Relaxed structures: WGeSi

Films of WGeSi with (110) faces were cut to different thicknesses. Each has the bulk's composition, and bare surfaces. The in-plane lattice was held at the bulk's, and all atoms relaxed.

The (110) surface of WGeSi (I4mm), 4.6 Å film, relaxed in PBE (Quantum ESPRESSO):
6
Lattice="4.6579 0 0 -2.3158 4.0263 0 0 0 15.3241" pbc="T T F"
Ge 1.13 3.329 6.137
Si 1.223 0.704 6.471
W 3.489 2.007 6.818
W 2.331 4.02 8.506
Si 0.065 2.717 8.853
Ge 2.287 1.316 9.187
